Computed properties of PbGe5 (P3m1)

This crystal was modelled from SnGe5 (P3m1; itself made from Ge by substitution) by replacing Sn by Pb.

How was it computed?
We optimised the atoms and lattice with plane-wave PBE in VASP, keeping the symmetry. For comparison we relaxed it with the machine-learned potential MACE-MPA-0.

Computing times, on virtual CPUs of a shared server
Method | k-points | Work | Runs | Total CPU time
PBE (VASP) | 11×11×4 | 3 cells of 6 atoms, relaxed | 15 | 24 min
r2SCAN+SOC (VASP) | 11×11×4 | 2 cells of 6 atoms, fixed geometry | 2 | 37 min
MACE-MPA-0 | n/a | 3 cells of 6 atoms, relaxed, some with phonons and elastic constants | 62 | 0.3 min
This crystal was computed as one of a series. A total includes any relaxation, mostly from another method's geometry, and further runs for band edges, spin states, other properties or references, whose cells and meshes can differ.

The density of states is a broadened average over interpolated bands, and can be 20% or more from the value at the Fermi level itself.

Where are the atoms?
The crystal is trigonal (P3m1). Its primitive cell in extended XYZ format, in Å:
6
Lattice="4.214 0 0 -2.107 3.6494 0 0 0 10.511" pbc="T T T"
Ge 0 0 0.094
Ge 2.107 1.216 0.885
Ge 2.107 1.216 3.398
Ge 0 2.433 4.187
Ge 0 0 8.12
Pb 0 2.433 6.966

What does the calculation predict?
Property | Method and value
Formation energy (eV/atom) | PBE gives 0.136, MACE-MPA-0 gives 0.130
Volume per atom (Å³) | PBE gives 26.94, MACE-MPA-0 gives 26.12
Bulk modulus (GPa) | MACE-MPA-0 gives 56
Density of states at E_F (states/eV per atom) | PBE gives 0.13

It has no band gap in PBE, and the states at the Fermi level are mainly Ge p and Ge s.

What is known of its stability?
At 0 K, MACE-MPA-0 finds no imaginary vibration in a supercell of 24 atoms. In PBE it is unstable against its elements.